Relaxed structures: Ga4P3As

In Ga4P3As, one Ga atom in 24 (site 6 of 8) was replaced by Si or Cd. All runs used one cell of 48 atoms, in which the atoms and the lattice relaxed.

Ga4P3As (R3m), relaxed in r2SCAN+rVV10:
{"group": "R3m", "cell": {"a": 3.88, "c": 76.062}, "sites": [["As", "3a", 0, 0, 0.5935], ["As", "3a", 0, 0, 0.7191], ["Ga", "3a", 0, 0, 0], ["Ga", "3a", 0, 0, 0.1256], ["Ga", "3a", 0, 0, 0.2488], ["Ga", "3a", 0, 0, 0.3744], ["Ga", "3a", 0, 0, 0.5], ["Ga", "3a", 0, 0, 0.6256], ["Ga", "3a", 0, 0, 0.7512], ["Ga", "3a", 0, 0, 0.8744], ["P", "3a", 0, 0, 0.0946], ["P", "3a", 0, 0, 0.2179], ["P", "3a", 0, 0, 0.3435], ["P", "3a", 0, 0, 0.469], ["P", "3a", 0, 0, 0.8435], ["P", "3a", 0, 0, 0.969]]}

Ga4P3As (R3m), relaxed in HSE06:
{"group": "R3m", "cell": {"a": 3.902, "c": 76.477}, "sites": [["As", "3a", 0, 0, 0.5935], ["As", "3a", 0, 0, 0.7191], ["Ga", "3a", 0, 0, 0], ["Ga", "3a", 0, 0, 0.1256], ["Ga", "3a", 0, 0, 0.2488], ["Ga", "3a", 0, 0, 0.3744], ["Ga", "3a", 0, 0, 0.5], ["Ga", "3a", 0, 0, 0.6256], ["Ga", "3a", 0, 0, 0.7512], ["Ga", "3a", 0, 0, 0.8744], ["P", "3a", 0, 0, 0.0946], ["P", "3a", 0, 0, 0.2179], ["P", "3a", 0, 0, 0.3435], ["P", "3a", 0, 0, 0.469], ["P", "3a", 0, 0, 0.8434], ["P", "3a", 0, 0, 0.969]]}

Si substituting for Ga (site 6 of 8) in Ga4P3As (R3m), 1 in 24, relaxed in r2SCAN:
48
Lattice="5.8397 -3.3715 -0.011 5.8403 3.3727 -0.0055 -1.9822 1.1444 25.3276" pbc="T T T"
P 3.887 0.003 2.345
P 7.781 0.004 2.335
P -0.006 0.004 2.35
Ga 5.836 -1.12 3.11
Ga 3.889 2.251 3.115
Ga 7.782 2.25 3.11
As 5.832 -1.117 5.559
As 3.887 2.253 5.564
As 7.777 2.252 5.559
Ga 3.887 -2.244 6.426
Ga 1.94 1.128 6.432
Ga 5.833 1.129 6.436
P 3.884 -2.242 8.784
P 1.937 1.13 8.79
P 5.831 1.13 8.798
Ga -0.008 0.011 9.563
Ga 3.88 0.002 9.557
Ga 7.783 0.003 9.552
P -0.013 0.024 11.933
P 3.866 0 11.927
P 7.788 0 11.921
Ga 5.829 -1.093 12.669
Ga 3.903 2.243 12.675
Ga 7.755 2.243 12.669
P 5.824 -1.029 15.05
P 7.697 2.216 15.05
P 3.943 2.22 15.054
Ga 3.874 -2.234 15.776
Ga 1.926 1.134 15.782
Si 5.814 1.14 15.777
P 5.812 1.141 18.046
P 3.868 -2.233 18.118
P 1.921 1.138 18.124
Ga -0.023 0.024 18.865
Ga 3.861 0.008 18.86
Ga 7.769 0.011 18.851
As 3.864 0.028 21.304
As 7.738 0.029 21.295
As 5.802 3.384 21.304
Ga 1.916 -1.099 22.178
Ga 5.803 -1.109 22.172
Ga 3.849 2.274 22.177
P 1.909 -1.101 24.532
P 5.801 -1.103 24.526
P 3.852 2.272 24.531
Ga 3.855 -2.226 25.304
Ga 1.909 1.146 25.309
Ga 5.802 1.147 25.299

Si substituting for Ga (site 6 of 8) in Ga4P3As (R3m), 1 in 24, relaxed in PBEsol:
48
Lattice="5.8314 -3.3668 -0.007 5.8359 3.3745 -0.0035 -1.9666 1.1354 25.2624" pbc="T T T"
P -0.004 0.003 2.347
P 3.884 0.005 2.344
P 7.775 0.007 2.335
Ga 5.831 -1.117 3.104
Ga 3.888 2.251 3.107
Ga 7.776 2.252 3.104
As 5.827 -1.114 5.55
As 3.886 2.252 5.554
As 7.772 2.254 5.55
Ga 3.884 -2.242 6.416
Ga 1.941 1.127 6.42
Ga 5.83 1.13 6.429
P 3.88 -2.24 8.77
P 1.937 1.129 8.774
P 5.826 1.132 8.787
Ga -0.006 0.01 9.535
Ga 3.877 0.003 9.531
Ga 7.777 0.006 9.527
P -0.01 0.022 11.902
P 3.865 0 11.899
P 7.784 0.002 11.895
Ga 5.826 -1.091 12.626
Ga 3.905 2.241 12.63
Ga 7.751 2.244 12.626
P 5.821 -1.037 15.006
P 3.941 2.221 15.01
P 7.702 2.221 15.006
Ga 3.875 -2.236 15.745
Ga 1.932 1.132 15.749
Si 5.82 1.136 15.735
P 5.818 1.137 18.006
P 3.872 -2.235 18.08
P 1.93 1.134 18.084
Ga -0.012 0.017 18.815
Ga 3.868 0.005 18.811
Ga 7.771 0.009 18.805
As 7.743 0.025 21.245
As 3.874 0.023 21.251
As 5.811 3.377 21.251
Ga 1.927 -1.105 22.126
Ga 5.81 -1.114 22.123
Ga 3.86 2.267 22.126
P 1.921 -1.107 24.475
P 5.808 -1.108 24.472
P 3.863 2.265 24.475
Ga 3.865 -2.231 25.244
Ga 1.922 1.138 25.248
Ga 5.811 1.141 25.238

Si substituting for Ga (site 6 of 8) in Ga4P3As (R3m), 1 in 24, relaxed in r2SCAN+rVV10:
48
Lattice="5.8255 -3.3634 -0.0094 5.8227 3.3586 -0.0047 -1.9724 1.1388 25.2382" pbc="T T T"
P -0.005 0.003 2.343
P 3.877 0.001 2.338
P 7.761 -0.001 2.329
Ga 5.821 -1.119 3.1
Ga 3.878 2.241 3.105
Ga 7.759 2.239 3.1
As 5.818 -1.117 5.541
As 3.876 2.242 5.545
As 7.756 2.24 5.541
Ga 3.878 -2.238 6.405
Ga 1.935 1.123 6.41
Ga 5.817 1.122 6.416
P 3.876 -2.238 8.755
P 1.933 1.124 8.76
P 5.816 1.122 8.77
Ga -0.007 0.01 9.53
Ga 3.87 0 9.525
Ga 7.763 -0.002 9.52
P -0.011 0.022 11.892
P 3.859 -0.003 11.887
P 7.77 -0.006 11.882
Ga 5.815 -1.093 12.625
Ga 3.892 2.233 12.633
Ga 7.734 2.231 12.625
P 5.811 -1.034 14.997
P 3.93 2.211 15.004
P 7.681 2.205 14.997
Ga 3.865 -2.23 15.722
Ga 1.921 1.13 15.726
Si 5.806 1.128 15.718
P 5.801 1.131 17.984
P 3.863 -2.229 18.057
P 1.919 1.131 18.061
Ga -0.021 0.021 18.798
Ga 3.854 0.006 18.793
Ga 7.751 0.005 18.784
As 3.859 0.023 21.229
As 7.722 0.022 21.22
As 5.79 3.367 21.229
Ga 1.915 -1.099 22.099
Ga 5.792 -1.111 22.095
Ga 3.841 2.262 22.099
P 1.91 -1.101 24.446
P 5.791 -1.106 24.441
P 3.846 2.26 24.445
Ga 3.851 -2.223 25.216
Ga 1.908 1.138 25.22
Ga 5.791 1.137 25.21

Si substituting for Ga (site 6 of 8) in Ga4P3As (R3m), 1 in 24, relaxed in HSE06:
48
Lattice="5.8447 -3.3745 0.0098 5.8553 3.3927 0.0049 -1.9162 1.1063 25.3785" pbc="T T T"
P 0.004 -0.002 2.355
P 3.904 0.003 2.36
P 7.805 0.009 2.361
Ga 5.854 -1.121 3.132
Ga 3.909 2.258 3.128
Ga 7.808 2.264 3.132
As 5.853 -1.119 5.589
As 3.909 2.258 5.584
As 7.806 2.264 5.589
Ga 3.902 -2.253 6.455
Ga 1.958 1.128 6.45
Ga 5.858 1.134 6.466
P 3.901 -2.253 8.82
P 1.956 1.129 8.816
P 5.856 1.135 8.835
Ga 0.006 0.003 9.587
Ga 3.9 0 9.592
Ga 7.81 0.006 9.598
P 0.009 0.012 11.962
P 3.894 -0.008 11.967
P 7.822 -0.001 11.974
Ga 5.858 -1.1 12.721
Ga 3.936 2.243 12.715
Ga 7.792 2.25 12.721
P 5.854 -1.047 15.106
P 3.998 2.207 15.101
P 7.744 2.227 15.106
Ga 1.972 1.123 15.821
Si 5.877 1.122 15.821
Ga 9.769 1.129 15.831
P 5.876 1.123 18.093
P 1.976 1.119 18.168
P 9.774 1.128 18.178
Ga 0.026 -0.007 18.901
Ga 3.919 -0.013 18.906
Ga 7.835 -0.008 18.916
As 3.946 -0.009 21.358
As 7.827 -0.003 21.367
As 5.891 3.361 21.358
Ga 1.992 -1.142 22.233
Ga 5.885 -1.148 22.238
Ga 3.936 2.243 22.234
P 1.986 -1.144 24.594
P 5.884 -1.142 24.598
P 3.938 2.242 24.595
Ga -1.911 1.103 25.364
Ga 1.989 1.109 25.369
Ga 5.89 1.115 25.368

Cd substituting for Ga (site 6 of 8) in Ga4P3As (R3m), 1 in 24, relaxed in r2SCAN:
48
Lattice="5.8569 -3.3815 -0.0014 5.8575 3.3826 -0.0007 -1.9568 1.1297 25.4795" pbc="T T T"
Ga -0.001 0 0.007
Ga 3.904 0.001 0.007
Ga 7.809 0.001 0.015
P -0.001 0 2.377
P 3.904 0.001 2.376
P 7.808 0.002 2.382
Ga 1.953 -1.125 3.14
Ga 5.856 -1.128 3.139
Ga 3.905 2.255 3.14
As 1.954 -1.125 5.588
As 5.856 -1.129 5.588
As 3.903 2.256 5.589
Ga 5.858 1.128 6.446
Ga 3.904 -2.254 6.459
Ga 1.952 1.128 6.459
P 3.904 -2.254 8.813
P 1.952 1.128 8.814
P 5.857 1.128 8.795
Ga 3.911 0.004 9.581
Ga 7.803 0.004 9.581
Ga 5.857 3.375 9.581
P 3.92 0.01 11.935
P 7.794 0.01 11.935
P 5.857 3.365 11.935
Ga 5.857 -1.153 12.72
Ga 1.974 -1.114 12.72
Ga 3.883 2.268 12.72
P 5.854 -1.244 15.058
P 2.052 -1.066 15.058
P 3.798 2.317 15.059
Ga 3.903 -2.253 15.849
Ga 1.951 1.128 15.85
Cd 5.856 1.129 15.868
P 3.9 -2.251 18.247
P 1.948 1.13 18.248
P 5.852 1.131 18.391
Ga -0.005 0.007 19.036
Ga 3.896 0.001 19.035
Ga 7.809 0.001 19.033
As -0.005 0.017 21.505
As 3.887 -0.003 21.504
As 7.816 -0.003 21.502
Ga 5.852 -1.115 22.362
Ga 3.908 2.253 22.362
Ga 7.797 2.254 22.362
P 5.851 -1.12 24.728
P 3.902 2.257 24.728
P 7.801 2.257 24.728

Cd substituting for Ga (site 6 of 8) in Ga4P3As (R3m), 1 in 24, relaxed in PBEsol:
48
Lattice="5.8415 -3.3726 -0.002 5.8429 3.375 -0.001 -1.9537 1.128 25.419" pbc="T T T"
Ga -0.001 0 0.007
Ga 3.894 0.001 0.006
Ga 7.789 0.002 0.015
P 3.895 0.002 2.37
P 7.788 0.003 2.376
P 5.842 3.375 2.37
Ga 1.948 -1.122 3.131
Ga 5.841 -1.125 3.13
Ga 3.895 2.25 3.131
As 1.948 -1.122 5.576
As 5.84 -1.126 5.575
As 3.892 2.252 5.576
Ga 5.843 1.126 6.436
Ga 3.894 -2.248 6.45
Ga 1.947 1.125 6.451
P 3.893 -2.248 8.799
P 1.946 1.126 8.8
P 5.841 1.126 8.78
Ga 3.901 0.005 9.563
Ga 7.783 0.006 9.563
Ga 5.842 3.368 9.563
P 3.909 0.01 11.912
P 7.773 0.011 11.912
P 5.841 3.358 11.912
Ga 1.968 -1.111 12.693
Ga 5.841 -1.148 12.692
Ga 3.874 2.263 12.693
P 5.837 -1.227 15.026
P 2.035 -1.068 15.027
P 3.797 2.307 15.028
Ga 3.891 -2.246 15.804
Ga 1.944 1.127 15.805
Cd 5.839 1.128 15.826
P 3.888 -2.244 18.196
P 1.941 1.129 18.197
P 5.835 1.13 18.33
Ga -0.006 0.008 18.98
Ga 3.884 0.002 18.979
Ga 7.787 0.003 18.976
As -0.007 0.019 21.444
As 3.875 -0.002 21.444
As 7.794 -0.001 21.441
Ga 5.836 -1.11 22.31
Ga 3.898 2.249 22.31
Ga 7.776 2.249 22.31
P 5.834 -1.115 24.669
P 3.89 2.253 24.669
P 7.779 2.253 24.669

Cd substituting for Ga (site 6 of 8) in Ga4P3As (R3m), 1 in 24, relaxed in r2SCAN+rVV10:
48
Lattice="5.8379 -3.3705 -0.0005 5.8385 3.3715 -0.0002 -1.9475 1.1244 25.4082" pbc="T T T"
Ga -0.001 0 0.009
Ga 3.892 0.001 0.008
Ga 7.784 0.001 0.018
P 3.892 0.001 2.371
P 7.783 0.001 2.377
P 5.838 3.371 2.371
Ga 1.947 -1.122 3.133
Ga 5.837 -1.125 3.132
Ga 3.892 2.248 3.133
As 1.948 -1.122 5.572
As 5.838 -1.126 5.572
As 3.891 2.249 5.572
Ga 3.892 -2.247 6.442
Ga 1.946 1.124 6.442
Ga 5.839 1.124 6.428
P 3.892 -2.247 8.789
P 1.946 1.124 8.79
P 5.839 1.124 8.771
Ga 3.899 0.004 9.554
Ga 7.778 0.004 9.555
Ga 5.839 3.364 9.554
P 3.908 0.009 11.902
P 7.769 0.01 11.902
P 5.839 3.354 11.902
Ga 1.968 -1.111 12.684
Ga 5.838 -1.149 12.684
Ga 3.871 2.26 12.685
P 5.837 -1.24 15.016
P 2.047 -1.064 15.016
P 3.789 2.307 15.017
Ga 3.892 -2.247 15.807
Ga 1.946 1.124 15.807
Cd 5.838 1.124 15.824
P 3.89 -2.246 18.196
P 1.944 1.125 18.196
P 5.836 1.126 18.339
Ga -0.002 0.006 18.981
Ga 3.886 -0.001 18.981
Ga 7.786 -0.001 18.98
As -0.002 0.016 21.442
As 3.877 -0.006 21.442
As 7.794 -0.005 21.441
Ga 5.836 -1.113 22.302
Ga 3.899 2.244 22.302
Ga 7.774 2.244 22.302
P 5.836 -1.118 24.66
P 3.893 2.247 24.66
P 7.779 2.248 24.66

Cd substituting for Ga (site 6 of 8) in Ga4P3As (R3m), 1 in 24, relaxed in HSE06:
48
Lattice="5.8665 -3.387 0.0003 5.8664 3.3868 0.0001 -1.9546 1.1285 25.6014" pbc="T T T"
Ga 0 0 0.018
Ga 3.911 0 0.018
Ga 7.822 0 0.028
P 3.912 0 2.39
P 7.821 0 2.397
P 5.866 3.386 2.39
Ga 1.957 -1.127 3.16
Ga 5.866 -1.131 3.161
Ga 3.911 2.258 3.16
As 1.958 -1.127 5.614
As 5.866 -1.132 5.614
As 3.909 2.259 5.614
Ga 3.911 -2.258 6.495
Ga 1.955 1.129 6.495
Ga 5.867 1.129 6.481
P 5.866 1.129 8.835
P 3.911 -2.258 8.854
P 1.955 1.129 8.854
Ga 3.917 0.004 9.625
Ga 7.815 0.004 9.626
Ga 5.866 3.379 9.625
P 3.927 0.009 11.985
P 7.806 0.009 11.985
P 5.866 3.368 11.985
Ga 5.866 -1.156 12.774
Ga 1.979 -1.116 12.774
Ga 3.887 2.272 12.774
P 5.868 -1.247 15.118
P 2.058 -1.071 15.118
P 3.81 2.316 15.118
Ga 3.911 -2.258 15.928
Ga 1.956 1.129 15.928
Cd 5.867 1.129 15.95
P 3.912 -2.259 18.333
P 1.957 1.128 18.333
P 5.868 1.128 18.474
Ga 0.001 0.002 19.126
Ga 3.91 -0.002 19.126
Ga 7.825 -0.002 19.127
As 0.001 0.014 21.604
As 3.899 -0.008 21.604
As 7.836 -0.008 21.605
Ga 5.868 -1.12 22.487
Ga 3.92 2.253 22.486
Ga 7.815 2.253 22.487
P 5.868 -1.126 24.853
P 3.915 2.255 24.853
P 7.82 2.255 24.853
